Computed properties of Mn6N (P-31m)

The starting structure is a calculated one, made by putting other elements into a structure from the Materials Project or the Crystallography Open Database and relaxing it with the learned potential PET-OMat.

VASP relaxed the cell in PBEsol, with PBE PAW potentials (N, Mn_pv), a 520 eV cutoff, Gaussian smearing of 0.1 eV. A copy was also relaxed with the machine-learned potential SevenNet-l3i5.

Computing times, on virtual CPUs of a shared Intel Xeon server
Method | k-points | One run
PBEsol (VASP) | 9×9×9 | not given
r2SCAN (Quantum ESPRESSO) | 9×9×9 | 5.2 min on 8 CPUs
OFR2 (VASP) | 9×9×9 | not given
RPA@PBEsol (VASP) | n/a | not given
SevenNet-l3i5 | n/a | under 1 s on 1 CPU
PBEsol+DMFT (w2dynamics) | 12×14×14 | not given
One run is the wall time to compute the 7-atom cell from scratch, at fixed geometry with those k-points, plus any analysis of its bands, orbitals and charges, which differs between methods. The RPA's time for a cell covers about twenty starts of its program, on the primitive cell and several k-meshes, which count as one run. DMFT's k-points and times are for primitive cells, which can have fewer atoms, and one run covers its bands and all the iterations of its loop.

The properties listed below are for a state with no moment on Mn. The formation energy's elemental references include antiferromagnetic fcc Mn. The density of states is a broadened average over interpolated bands, and can be 20% or more from the value at the Fermi level itself.

The crystal is trigonal (P-31m). Its primitive cell in fractional coordinates:
a, b, c = 4.403, 4.403, 4.052 Å; α, β, γ = 90°, 90°, 120°
N 0 0 0
Mn 0.3468 0 0.2573
Mn 0.6532 0 0.7427
Mn 0 0.3468 0.2573
Mn 0 0.6532 0.7427
Mn 0.6532 0.6532 0.2573
Mn 0.3468 0.3468 0.7427

Property | PBEsol | SevenNet-l3i5
Formation energy (eV/atom) | −0.211 | −0.100
Volume per atom (Å³) | 9.72 | 10.49
Bulk modulus (GPa) | n/a | 112
Density of states at E_F (states/eV per atom) | 1.07 | n/a

It has no band gap in PBEsol, and the states at the Fermi level are mainly Mn d. Dynamical mean-field theory (PBEsol+DMFT in w2dynamics; U = 6.8 eV and J = 0.76 eV on Mn d; a static U of 6 eV on N p) describes the paramagnet at 600 K. Such results depend on U and J, and some true Mott insulators stay metals. The paramagnet is a Fermi liquid. It has a mass enhancement of 1.7 and no large unscreened d moment.

At 0 K, SevenNet-l3i5 finds it unstable, with imaginary vibration in a supercell of 56 atoms (down to 43i cm⁻¹). The RPA's numerical error is about 5 meV per atom in a crystal with a clear gap and 15 in one without (40 in a magnetic metal), or at times three times that, so it doesn't resolve smaller differences. Its formation energies count from magnetic elements whose own energies can be 0.1 to 0.2 eV per atom off. In RPA@PBEsol (VASP), at the PBEsol geometry and so with some strain energy, this crystal's formation energy from the elements is −0.074 eV/atom.